Relaxed structures: Mg3Zn5S4Se4

A uniaxial stress strained Mg3Zn5S4Se4 along [010]. Positive strain is tensile. Indices refer to the conventional cell of the ordered crystal (Pm). The atoms and the rest of the lattice relaxed, so that the only stress is the imposed one.

Mg3Zn5S4Se4 (Pm), -1.5% uniaxial strain along [010], relaxed in PBEsol (VASP):
{"group": "Pm", "cell": {"a": 9.491, "b": 3.894, "c": 9.502, "beta": 93.08}, "sites": [["Mg", "1a", 0.0831, 0, 0.4179], ["Mg", "1b", 0.3472, 0.5, 0.1605], ["Mg", "1b", 0.832, 0.5, 0.6846], ["S", "1a", 0.359, 0, 0.0102], ["S", "1b", 0.0299, 0.5, 0.8618], ["S", "1b", 0.5226, 0.5, 0.3609], ["S", "1b", 0.5974, 0.5, 0.7749], ["Se", "1a", 0.2779, 0, 0.6138], ["Se", "1a", 0.7605, 0, 0.0984], ["Se", "1a", 0.8437, 0, 0.5189], ["Se", "1b", 0.1036, 0.5, 0.2548], ["Zn", "1a", 0.1691, 0, 0.8439], ["Zn", "1a", 0.5736, 0, 0.907], ["Zn", "1a", 0.6574, 0, 0.3328], ["Zn", "1b", 0.4291, 0.5, 0.5858], ["Zn", "1b", 0.9139, 0.5, 0.0738]]}

Mg3Zn5S4Se4 (Pm), -0.75% uniaxial strain along [010], relaxed in PBEsol (VASP):
{"group": "Pm", "cell": {"a": 9.471, "b": 3.924, "c": 9.478, "beta": 92.99}, "sites": [["Mg", "1a", 0.0828, 0, 0.4178], ["Mg", "1b", 0.347, 0.5, 0.1602], ["Mg", "1b", 0.8317, 0.5, 0.6846], ["S", "1a", 0.3585, 0, 0.0111], ["S", "1b", 0.0308, 0.5, 0.8612], ["S", "1b", 0.5235, 0.5, 0.3603], ["S", "1b", 0.5967, 0.5, 0.7758], ["Se", "1a", 0.2788, 0, 0.6132], ["Se", "1a", 0.7615, 0, 0.0978], ["Se", "1a", 0.843, 0, 0.52], ["Se", "1b", 0.103, 0.5, 0.2558], ["Zn", "1a", 0.1691, 0, 0.8436], ["Zn", "1a", 0.5733, 0, 0.9069], ["Zn", "1a", 0.6574, 0, 0.3326], ["Zn", "1b", 0.4291, 0.5, 0.5855], ["Zn", "1b", 0.9139, 0.5, 0.0735]]}

Mg3Zn5S4Se4 (Pm), +0.75% uniaxial strain along [010], relaxed in PBEsol (VASP):
{"group": "Pm", "cell": {"a": 9.429, "b": 3.983, "c": 9.429, "beta": 92.81}, "sites": [["Mg", "1a", 0.4177, 0, 0.082], ["Mg", "1b", 0.1599, 0.5, 0.3463], ["Mg", "1b", 0.6848, 0.5, 0.831], ["S", "1a", 0.0132, 0, 0.3571], ["S", "1b", 0.3589, 0.5, 0.5255], ["S", "1b", 0.7779, 0.5, 0.5953], ["S", "1b", 0.8598, 0.5, 0.0328], ["Se", "1a", 0.0965, 0, 0.7635], ["Se", "1a", 0.5224, 0, 0.8415], ["Se", "1a", 0.6116, 0, 0.2809], ["Se", "1b", 0.258, 0.5, 0.1015], ["Zn", "1a", 0.332, 0, 0.6575], ["Zn", "1a", 0.8426, 0, 0.1692], ["Zn", "1a", 0.9071, 0, 0.5726], ["Zn", "1b", 0.0725, 0.5, 0.914], ["Zn", "1b", 0.585, 0.5, 0.4294]]}

Mg3Zn5S4Se4 (Pm), +1.5% uniaxial strain along [010], relaxed in PBEsol (VASP):
{"group": "Pm", "cell": {"a": 9.404, "b": 4.012, "c": 9.408, "beta": 92.72}, "sites": [["Mg", "1a", 0.4176, 0, 0.0816], ["Mg", "1b", 0.1597, 0.5, 0.346], ["Mg", "1b", 0.6849, 0.5, 0.8307], ["S", "1a", 0.0143, 0, 0.3565], ["S", "1b", 0.3582, 0.5, 0.5265], ["S", "1b", 0.779, 0.5, 0.5945], ["S", "1b", 0.8591, 0.5, 0.0337], ["Se", "1a", 0.0958, 0, 0.7645], ["Se", "1a", 0.5237, 0, 0.8407], ["Se", "1a", 0.6109, 0, 0.2819], ["Se", "1b", 0.2591, 0.5, 0.1008], ["Zn", "1a", 0.3317, 0, 0.6576], ["Zn", "1a", 0.8421, 0, 0.1693], ["Zn", "1a", 0.9071, 0, 0.5723], ["Zn", "1b", 0.0722, 0.5, 0.9141], ["Zn", "1b", 0.5847, 0.5, 0.4295]]}

Mg3Zn5S4Se4 (Pm), +1.5% uniaxial strain along [010], other dimensions held, relaxed in PBEsol (VASP):
{"group": "Pm", "cell": {"a": 9.45, "b": 4.012, "c": 9.453, "beta": 92.89}, "sites": [["Mg", "1a", 0.0818, 0, 0.4173], ["Mg", "1b", 0.3461, 0.5, 0.1595], ["Mg", "1b", 0.8306, 0.5, 0.6845], ["S", "1a", 0.3571, 0, 0.0135], ["S", "1b", 0.0329, 0.5, 0.8598], ["S", "1b", 0.5259, 0.5, 0.3588], ["S", "1b", 0.595, 0.5, 0.7784], ["Se", "1a", 0.2813, 0, 0.6115], ["Se", "1a", 0.764, 0, 0.0965], ["Se", "1a", 0.8415, 0, 0.523], ["Se", "1b", 0.1015, 0.5, 0.2585], ["Zn", "1a", 0.1692, 0, 0.8423], ["Zn", "1a", 0.5725, 0, 0.9071], ["Zn", "1a", 0.6574, 0, 0.332], ["Zn", "1b", 0.4292, 0.5, 0.5849], ["Zn", "1b", 0.914, 0.5, 0.0724]]}
